Relaxed structures: Ti6PtTe2

One point defect at a time was put into Ti6PtTe2: Ti vacancy (11-fold site); Te vacancy; Pt-on-Te antisite. The perfect cell has 27 atoms. Its lattice was held, and the atoms relaxed.

Ti6PtTe2 (started in P-62m), relaxed in PBEsol:
{"group": "P31m", "cell": {"a": 7.202, "c": 3.525}, "sites": [["Pt", "1a", 0, 0, 0.0001], ["Te", "2b", "1/3", "2/3", 0.5], ["Ti", "3c", 0, 0.4038, 0.9999], ["Ti", "3c", 0, 0.7489, 0.5]]}

A neutral Ti vacancy (11-fold site) in Ti6PtTe2 (P-62m), 27-atom cell, relaxed in r2SCAN:
26
Lattice="7.2509 0 3.5716 -3.6255 6.2795 3.5716 -3.6255 -6.2795 3.5716" pbc="T T T"
Pt -0.034 0 0.046
Pt 0.064 0 3.494
Ti -1.497 -2.493 3.573
Ti 2.984 0 3.588
Ti -1.497 2.493 3.573
Ti -2.701 -4.659 5.289
Te 0.002 -4.205 5.305
Ti 0.896 -1.548 5.343
Ti -1.766 0 5.307
Ti 0.896 1.548 5.343
Te 0.002 4.205 5.305
Ti -2.701 4.659 5.289
Te 3.608 -2.107 5.354
Te -3.65 -2.036 5.425
Ti 5.393 0 5.4
Te -3.65 2.036 5.425
Te 3.608 2.107 5.354
Ti -1.432 -2.542 7.128
Ti 2.952 0 7.128
Ti -1.432 2.542 7.128
Ti 2.156 -3.719 7.159
Pt -0.002 0 7.168
Ti 2.156 3.719 7.159
Ti -1.818 0 8.927
Ti 0.892 -1.562 9.007
Ti 0.892 1.562 9.007

A neutral Ti vacancy (11-fold site) in Ti6PtTe2 (P-62m), 27-atom cell, relaxed in PBEsol:
26
Lattice="7.202 0 3.5248 -3.601 6.2371 3.5248 -3.601 -6.2371 3.5248" pbc="T T T"
Pt -0.036 0 0.049
Pt 0.06 0 3.442
Ti -1.478 -2.467 3.525
Ti 2.948 0 3.543
Ti -1.478 2.467 3.525
Ti -2.683 -4.613 5.218
Te 0.001 -4.179 5.231
Ti -1.763 0 5.248
Te 0.001 4.179 5.231
Ti -2.683 4.613 5.218
Te 3.582 -2.094 5.284
Ti 0.894 -1.547 5.268
Ti 5.344 0 5.325
Ti 0.894 1.547 5.268
Te 3.582 2.094 5.284
Te -3.627 -2.016 5.361
Te -3.627 2.016 5.361
Ti -1.413 -2.514 7.033
Ti 2.926 0 7.031
Ti -1.413 2.514 7.033
Ti 2.144 -3.7 7.066
Pt 0.01 0 7.077
Ti 2.144 3.7 7.066
Ti -1.817 0 8.805
Ti 0.89 -1.56 8.893
Ti 0.89 1.56 8.893

A neutral Te vacancy in Ti6PtTe2 (P-62m), 27-atom cell, relaxed in r2SCAN:
{"group": "R3", "cell": {"a": 12.559, "c": 10.715}, "sites": [["Pt", "9b", 0.0045, 0.6691, 0.3331], ["Te", "3a", 0, 0, 0.1764], ["Te", "3a", 0, 0, 0.8244], ["Te", "9b", 0.002, 0.3334, 0.5], ["Ti", "9b", 0.0761, 0.8413, 0.4999], ["Ti", "9b", 0.0823, 0.833, 0.8346], ["Ti", "9b", 0.0835, 0.5827, 0.8317], ["Ti", "9b", 0.1951, 0.4642, 0.3346], ["Ti", "9b", 0.1951, 0.063, 0.0015], ["Ti", "9b", 0.1952, 0.4636, 0.9976]]}

A neutral Te vacancy in Ti6PtTe2 (P-62m), 27-atom cell, relaxed in PBEsol:
{"group": "R3", "cell": {"a": 12.474, "c": 10.574}, "sites": [["Pt", "9b", 0.0044, 0.6692, 0.9998], ["Te", "3a", 0, 0, 0.4919], ["Te", "3a", 0, 0, 0.842], ["Te", "9b", 0.0005, 0.3359, 0.8334], ["Ti", "9b", 0.0751, 0.8439, 0.1667], ["Ti", "9b", 0.0828, 0.8339, 0.5011], ["Ti", "9b", 0.084, 0.5823, 0.4984], ["Ti", "9b", 0.196, 0.4634, 0.6633], ["Ti", "9b", 0.1961, 0.4638, 0.0023], ["Ti", "9b", 0.1965, 0.0646, 0.6681]]}

A neutral Pt-on-Te antisite in Ti6PtTe2 (P-62m), 27-atom cell, relaxed in r2SCAN:
{"group": "R3", "cell": {"a": 12.559, "c": 10.715}, "sites": [["Pt", "3a", 0, 0, 0.5004], ["Pt", "9b", 0.004, 0.6703, 0.3332], ["Te", "3a", 0, 0, 0.1693], ["Te", "3a", 0, 0, 0.8313], ["Te", "9b", 0.0003, 0.3335, 0.1668], ["Ti", "9b", 0.0786, 0.8383, 0.5005], ["Ti", "9b", 0.0823, 0.833, 0.834], ["Ti", "9b", 0.0827, 0.8335, 0.1647], ["Ti", "9b", 0.1949, 0.0636, 0.6638], ["Ti", "9b", 0.1954, 0.0648, 0.3361], ["Ti", "9b", 0.1977, 0.0637, 0.0005]]}

A neutral Pt-on-Te antisite in Ti6PtTe2 (P-62m), 27-atom cell, relaxed in PBEsol:
{"group": "R3", "cell": {"a": 12.474, "c": 10.574}, "sites": [["Pt", "3a", 0, 0, 0.1669], ["Pt", "9b", 0.0034, 0.6694, 0.9999], ["Te", "3a", 0, 0, 0.4978], ["Te", "3a", 0, 0, 0.836], ["Te", "9b", 0.0002, 0.3329, "1/6"], ["Ti", "9b", 0.0787, 0.8399, 0.1669], ["Ti", "9b", 0.0829, 0.8341, 0.5007], ["Ti", "9b", 0.0832, 0.8345, 0.832], ["Ti", "9b", 0.196, 0.0645, 0.3316], ["Ti", "9b", 0.1965, 0.0654, 0.0012], ["Ti", "9b", 0.1985, 0.0646, 0.6674]]}
